Crystal record: MoW2Pt6Cu3 (Cmmm)

This crystal was modelled from WPt2Cu (P4/mmm) by replacing 33.3% of the W by Mo in an ordered pattern.

How was it computed?
Our DFT code relaxed the cell in r2SCAN, with our DFT code's soft PAW datasets, plane waves to 500 eV, Gaussian smearing of 0.1 eV. That geometry also served for the hybrid HSE06 (our DFT code). A copy was also relaxed with PBEsol (our DFT code).

Computing times, on virtual CPUs of a shared AMD EPYC server
Method | k-points | One run
r2SCAN (our DFT code) | 8×8×4 | 2.4 min on 1 CPU
r2SCAN (VASP) | 8×8×4 | not given
PBEsol (our DFT code) | 8×8×4 | 81 s on 1 CPU
r2SCAN+SOC (our DFT code) | 8×8×4 | 1.8 min on 4 CPUs
HSE06 (our DFT code) | 8×8×4 | 1.7 min on 12 CPUs
One run is the wall time to compute the 12-atom cell from scratch, at fixed geometry with those k-points, plus any analysis of its bands, orbitals and charges, which differs between methods.

HSE06 tends to make a metal's bands too wide and its moments too large, so a GGA is often nearer to measurement. The density of states is a broadened average over interpolated bands, and can be 20% or more from the value at the Fermi level itself.

Where are the atoms?
The crystal is orthorhombic (Cmmm). Its primitive cell in extended XYZ format, in Å:
12
Lattice="2.7734 2.7734 0 -5.5393 2.766 0 0 0 7.4696" pbc="T T T"
Cu 0 0 3.735
Cu -2.766 2.766 3.735
Cu 0 2.774 3.735
Mo 0 0 0
W -2.775 2.775 0
W 0.009 2.764 0
Pt 1.387 1.387 1.92
Pt -1.38 4.154 1.913
Pt -1.386 1.386 1.913
Pt 1.387 1.387 5.549
Pt -1.38 4.154 5.557
Pt -1.386 1.386 5.557

What is known of its stability?
At 0 K, PBEsol finds no imaginary vibration at the zone centre.

What does the calculation predict?
Formation energy (eV/atom): r2SCAN gives −0.283, PBEsol gives −0.290
Volume per atom (Å³): r2SCAN gives 14.34, PBEsol gives 14.13
Bulk modulus (GPa): PBEsol gives 256
Density of states within 0.4 eV of E_F (states/eV per atom): r2SCAN gives 0.50, HSE06 gives 0.38, PBEsol gives 0.52
Shear modulus (GPa): PBEsol gives 120
Debye temperature from elasticity (K): PBEsol gives 356

It has no band gap in r2SCAN, and the states at the Fermi level are mainly Pt d and W d. It has none in HSE06 either. The force field EAM disagrees on the shear modulus, giving 46 GPa.